Crystal record: Ti3Fe5P4 (Pm)

The starting structure is Materials Project mp-1217193.

Method
VASP relaxed the atoms and the lattice in PBE, with PBE PAW potentials (P, Ti_pv, Fe_pv), a 520 eV cutoff, Gaussian smearing of 0.1 eV and 5×7×4 k-points along the computed cell's own vectors. The spins are collinear and spin–orbit coupling is left out, so no moment has an orbital part. An atom's moment is the part within a sphere round it, so the atoms' moments needn't add up to the cell's.

Computing times, on virtual CPUs of a shared Intel Xeon server
Method | k-points | Work | Runs | Total CPU time
PBE (VASP) | 5×7×4 | 1 cell of 12 atoms, relaxed | 7 | 11 h
A total includes any relaxation, mostly from another method's geometry, and further runs for band edges, spin states, other properties or references, whose cells and meshes can differ.

The PBE formation energy is against the pure elements, each relaxed by the same method, and has no fitted corrections. In a test on known compounds, such values lay typically 0.05 eV per atom from measured enthalpies, and over 0.18 in one case of ten. It doesn't show whether the crystal is stable against other compounds.

Structure
The crystal is monoclinic (Pm). Its 12-atom cell in fractional coordinates:
a, b, c = 5.925, 3.579, 6.701 Å; α, β, γ = 90°, 90.82°, 90°
P 0.7286 0 0.3782
P 0.2273 0 0.1122
P 0.2858 0.5 0.6335
P 0.7656 0.5 0.8736
Ti 0.9821 0 0.6834
Ti 0.5227 0.5 0.1717
Ti 0.0275 0.5 0.3222
Fe 0.3557 0 0.4415
Fe 0.8495 0 0.0584
Fe 0.6445 0.5 0.5621
Fe 0.1452 0.5 0.9378
Fe 0.4654 0 0.8254

Spin moments in μB, in the same order of atoms:
PBE: 0.00 0.00 0.00 0.00 0.00 0.00 0.00 0.00 0.00 0.00 0.00 0.00

Results
Net spin moment of the 12-atom cell: PBE gives 0.00 μB
Formation energy: PBE gives −0.928 eV/atom
Volume: PBE gives 11.84 Å³ per atom

In PBE the state given has no atom with a moment of 0.1 μB or more, and no gap or one of under 0.1 eV. Its spins started with sizes of 3 μB on Fe. The crystal was first relaxed from a start with parallel spins, and two other patterns of signs were then tried at that geometry. Both ended with much the same moments as the first. An order that wasn't tried may lie lower. The relaxation kept the symmetry of the atoms and their starting spins. Any distortions of under 0.02 Å were then averaged out.